Crystal record: LaCrO3 (Pnma)

The starting structure is Materials Project mp-19281.

VASP relaxed the atoms and the lattice in PBE+U, with PBE PAW potentials (O, Cr_pv, La), a 520 eV cutoff, Gaussian smearing of 0.05 eV, U = 3.7 eV on Cr d and 4×3×4 k-points along the computed cell's own vectors. r2SCAN was run once at that geometry, with no U, from the same starting spins. Its potential for Cr has the 3p shell in the core. The spins are collinear and spin–orbit coupling is left out, so no moment has an orbital part. An atom's moment is the part within a sphere round it, so the atoms' moments needn't add up to the cell's. In a test, such moments on V to Ni lay typically 0.2 to 0.4 μB from measured ordered moments. In a test, a search of spin orders like the one below ended with antiparallel spins for three in four known antiferromagnets, and with parallel ones for seven in eight ferromagnets.

Computing times, on virtual CPUs of a shared server
Method | k-points | Work | Runs | Total CPU time
PBE+U (VASP) | 4×3×4 | 1 cell of 20 atoms, relaxed | 6 | 2.1 h
r2SCAN (VASP) | 4×3×4 | 1 cell of 20 atoms, fixed geometry | 1 | 40 min
A total includes any relaxation, mostly from another method's geometry, and further runs for band edges, spin states, other properties or references, whose cells and meshes can differ.

The PBE+U formation energy is against the pure elements, each relaxed by the same method but with no U on Cr. It includes the fitted corrections of Wang et al. (2021) that the Materials Project uses: −0.687 eV for each O and −1.999 eV for each Cr. In a test on known compounds, such values lay typically 0.05 eV per atom from measured enthalpies, and over 0.18 in one case of ten. It doesn't show whether the crystal is stable against other compounds.

The crystal is orthorhombic (Pnma). Its 20-atom cell in POSCAR format:
LaCrO3
1.0
5.5991 0 0
0 7.8767 0
0 0 5.5624
O Cr La
12 4 4
Direct
0.7136 0.4581 0.7866
0.2136 0.0419 0.7134
0.7864 0.5419 0.2866
0.2864 0.9581 0.2134
0.2864 0.5419 0.2134
0.7864 0.9581 0.2866
0.2136 0.4581 0.7134
0.7136 0.0419 0.7866
0.5173 0.25 0.4217
0.0173 0.25 0.0783
0.9827 0.75 0.9217
0.4827 0.75 0.5783
0 0.5 0
0.5 0 0.5
0.5 0.5 0.5
0 0 0
0.0359 0.75 0.4923
0.5359 0.75 0.0077
0.4641 0.25 0.9923
0.9641 0.25 0.5077

Spin moments in μB, in the same order of atoms:
PBE+U: 0.00 0.00 0.00 0.00 0.00 0.00 0.00 0.00 0.00 0.00 0.00 0.00 2.88 2.88 −2.88 −2.88 0.00 0.00 0.00 0.00
r2SCAN: 0.00 0.00 0.00 0.00 0.00 0.00 0.00 0.00 0.00 0.00 0.00 0.00 2.78 2.78 −2.78 −2.78 0.00 0.00 0.00 0.00

Net spin moment of the 20-atom cell: PBE+U gives 0.00 μB, r2SCAN gives 0.00 μB
Formation energy: PBE+U gives −3.197 eV/atom
Volume: PBE+U gives 12.27 Å³ per atom

In PBE+U the state given has antiparallel spins that cancel, and a gap at the computed k-points. Its spins started with sizes of 4 μB on Cr. The crystal was first relaxed from a start with parallel spins, and two other patterns of signs were then tried at that geometry. The lower lay 34 meV per atom of Cr below the first state, so it was relaxed in its turn and is the one given. The first had parallel spins, with a net moment of 12.00 μB for this cell. An order that wasn't tried may lie lower. The relaxation kept the symmetry of the atoms and their starting spins. Any distortions of under 0.02 Å were then averaged out.

The measured lattice constant a is 5.478 Å (Crystallography Open Database entry 1533275, 1977; the middle of 4 reports), while PBE+U gives 5.599 Å. The measured lattice constant b is 7.7585 Å at 298 K (Yang, 2008; the middle of 4 reports), while PBE+U gives 7.877 Å. The measured lattice constant c is 5.514 Å (Crystallography Open Database entry 1533275, 1977; the middle of 4 reports), while PBE+U gives 5.562 Å. The measured magnetic order is antiferromagnetic (Tiwari et al., 2014; the middle of 3 reports). The measured ordered moment of Cr is 2.49 μB (quoted by Ong et al., 2008; it includes the orbital moment), while PBE+U gives 2.88 μB. The measured formation enthalpy is −3.184 eV/atom at 298 K (Jacob et al., 2013; it is an enthalpy at finite temperature), while PBE+U gives −3.197 eV/atom.